Relaxed structures: Co2Ag2Al3

A uniaxial stress strained Co2Ag2Al3 along [001]. Positive strain is tensile. Indices refer to the conventional cell of the ordered crystal (Cm). The atoms and the rest of the lattice relaxed, so that the only stress is the imposed one.

Co2Ag2Al3 (Cm), -2% uniaxial strain along [001], relaxed in PBE (VASP):
{"group": "Cm", "cell": {"a": 11.499, "b": 2.86, "c": 6.674, "beta": 111.43}, "sites": [["Ag", "2a", 0.1621, 0, 0.4693], ["Ag", "2a", 0.4359, 0, 0.2434], ["Al", "2a", 0.0287, 0, 0.9897], ["Al", "2a", 0.2377, 0, 0.8878], ["Al", "2a", 0.3728, 0.5, 0.5369], ["Co", "2a", 0.0519, 0.5, 0.7135], ["Co", "2a", 0.2109, 0.5, 0.1594]]}

Co2Ag2Al3 (Cm), -1% uniaxial strain along [001], relaxed in PBE (VASP):
{"group": "Cm", "cell": {"a": 11.489, "b": 2.855, "c": 6.742, "beta": 111.83}, "sites": [["Ag", "2a", 0.1636, 0, 0.4728], ["Ag", "2a", 0.4369, 0, 0.2425], ["Al", "2a", 0.0267, 0, 0.9863], ["Al", "2a", 0.2374, 0, 0.8909], ["Al", "2a", 0.3737, 0.5, 0.5333], ["Co", "2a", 0.0525, 0.5, 0.7137], ["Co", "2a", 0.2092, 0.5, 0.1605]]}

Co2Ag2Al3 (Cm), +1% uniaxial strain along [001], relaxed in PBE (VASP):
{"group": "Cm", "cell": {"a": 11.438, "b": 2.844, "c": 6.879, "beta": 112.43}, "sites": [["Ag", "2a", 0.1663, 0, 0.4799], ["Ag", "2a", 0.4391, 0, 0.2409], ["Al", "2a", 0.0225, 0, 0.9791], ["Al", "2a", 0.2373, 0, 0.8971], ["Al", "2a", 0.3753, 0.5, 0.5261], ["Co", "2a", 0.0535, 0.5, 0.7146], ["Co", "2a", 0.206, 0.5, 0.1623]]}

Co2Ag2Al3 (Cm), +2% uniaxial strain along [001], relaxed in PBE (VASP):
{"group": "Cm", "cell": {"a": 11.398, "b": 2.84, "c": 6.947, "beta": 112.66}, "sites": [["Ag", "2a", 0.1677, 0, 0.4835], ["Ag", "2a", 0.4404, 0, 0.2401], ["Al", "2a", 0.0202, 0, 0.9753], ["Al", "2a", 0.2374, 0, 0.9002], ["Al", "2a", 0.3761, 0.5, 0.5225], ["Co", "2a", 0.0539, 0.5, 0.7152], ["Co", "2a", 0.2043, 0.5, 0.1632]]}

Co2Ag2Al3 (Cm), +2% uniaxial strain along [001], other dimensions held, relaxed in PBE (VASP):
{"group": "Cm", "cell": {"a": 11.5, "b": 2.849, "c": 6.947, "beta": 112.56}, "sites": [["Ag", "2a", 0.167, 0, 0.4818], ["Ag", "2a", 0.4395, 0, 0.2393], ["Al", "2a", 0.0223, 0, 0.9781], ["Al", "2a", 0.2362, 0, 0.8989], ["Al", "2a", 0.376, 0.5, 0.5237], ["Co", "2a", 0.0534, 0.5, 0.7152], ["Co", "2a", 0.2055, 0.5, 0.163]]}
